Crystal record: WIn2PO8 (Cmmm)

WIn2PO8 was derived from MoIn2SbO8 (Cmmm) by replacing Mo by W, then replacing Sb by P.

Method
We optimised the atoms and lattice with plane-wave r2SCAN in our DFT code, keeping the symmetry. For comparison we relaxed it with the hybrid HSE06 (our DFT code), PBEsol (our DFT code) and the machine-learned potential PET-MAD-S 1.6.

Computing times, on virtual CPUs of a shared AMD EPYC server
Method | k-points | One run
r2SCAN (our DFT code) | 7×7×5 | 65 s on 1 CPU
PBEsol (our DFT code) | 7×7×5 | 35 s on 1 CPU
TPSS (VASP) | 7×7×5 | not given
MS1 (VASP) | 7×7×5 | not given
HSE06 (our DFT code) | 7×7×5 | 91 s on 4 CPUs
PET-MAD-S 1.6 | n/a | under 1 s on 1 CPU
One run is the wall time to compute the 12-atom cell from scratch, at fixed geometry with those k-points, plus any analysis of its bands, orbitals and charges, which differs between methods.

The formation energy's elemental references include orthorhombic P. HSE06 tends to make a metal's bands too wide and its moments too large, so a GGA is often nearer to measurement. The density of states is a broadened average over interpolated bands, and can be 20% or more from the value at the Fermi level itself.

Structure
data_WIn2PO8
_symmetry_space_group_name_H-M 'Cmmm'
_symmetry_Int_Tables_number 65
_cell_length_a 6.491
_cell_length_b 6.693
_cell_length_c 6.054
_cell_angle_alpha 90
_cell_angle_beta 90
_cell_angle_gamma 90
loop_
_atom_site_label
_atom_site_fract_x
_atom_site_fract_y
_atom_site_fract_z
O1 0.2105 0 0
O2 0.2395 0 0.5
O3 0 0.3281 0.2756
W1 0 0.5 0
In1 0 0 0.2624
P1 0 0.5 0.5

Properties
Property | Method and value
Formation energy (eV/atom) | r2SCAN gives −1.887, HSE06 gives −1.695, PBEsol gives −1.772
Volume per atom (Å³) | r2SCAN gives 10.96, HSE06 gives 10.89, PBEsol gives 10.99, PET-MAD-S 1.6 gives 10.88
Bulk modulus (GPa) | PBEsol gives 201, PET-MAD-S 1.6 gives 221
Density of states within 0.4 eV of E_F (states/eV per atom) | r2SCAN gives 0.21, HSE06 gives 0.20, PBEsol gives 0.20
Shear modulus (GPa) | PBEsol gives 90, PET-MAD-S 1.6 gives 104
Debye temperature from elasticity (K) | PBEsol gives 528, PET-MAD-S 1.6 gives 567

It has no band gap in r2SCAN, and the states at the Fermi level are mainly W d. It has none in HSE06 either.

Stability
At 0 K, r2SCAN finds no imaginary vibration at the zone centre.